Computed properties of PdPt2Ag7 (Cm)

PdPt2Ag7 was derived from Pd3Ag7 (C2/m) by replacing 66.7% of the Pd by Pt in an ordered pattern.

r2SCAN: meta-GGA DFT, gave the structure
HSE06: hybrid DFT, relaxed for itself
PBEsol: plane-wave DFT, relaxed for itself
PET-MAD-S 1.6: machine-learned potential, relaxed for itself

Computing times, on virtual CPUs of a shared AMD EPYC server
Method | k-points | One run
r2SCAN | 8×8×6 | 2.7 min on 2 CPUs
PBEsol | 8×8×6 | 2.7 min on 1 CPU
HSE06 | 8×8×6 | 92 s on 16 CPUs
PET-MAD-S 1.6 | n/a | under 1 s on 1 CPU
One run is the wall time to compute the 10-atom cell from scratch, at fixed geometry with those k-points, plus any analysis of its bands, orbitals and charges, which differs between methods.

HSE06 tends to make a metal's bands too wide and its moments too large, so a GGA is often nearer to measurement. The density of states is a broadened average over interpolated bands, and can be 20% or more from the value at the Fermi level itself.

Monoclinic, Cm (No. 8), with a = 14.553 Å, b = 4.070 Å, c = 5.702 Å, β = 102.2°
Pt 2a (0.0003, 0, 0.000), 2a (0.7993, 0, 0.402)
Pd 2a (0.2006, 0, 0.598)
Ag 2a (0.0000, 0, 0.500), 2a (0.7998, 0, 0.899), 2a (0.2001, 0, 0.102), 2a (0.6012, 0, 0.301), 2a (0.3988, 0, 0.699), 2a (0.5999, 0, 0.800), 2a (0.4000, 0, 0.199)

Property | r2SCAN | HSE06 | PBEsol | PET-MAD-S 1.6
Formation energy (eV/atom) | −0.033 | −0.046 | 0.000 | −0.020
Volume per atom (Å³) | 16.51 | 16.73 | 15.99 | 16.56
Bulk modulus (GPa) | 136 | n/a | 154 | 118
Density of states within 0.4 eV of E_F (states/eV per atom) | 0.30 | 0.23 | 0.36 | n/a
Shear modulus (GPa) | 39 | n/a | 45 | 36
Debye temperature from elasticity (K) | 233 | n/a | 249 | 222

It has no band gap in r2SCAN. It has none in HSE06 either.

At 0 K, PBEsol finds no imaginary vibration at the zone centre.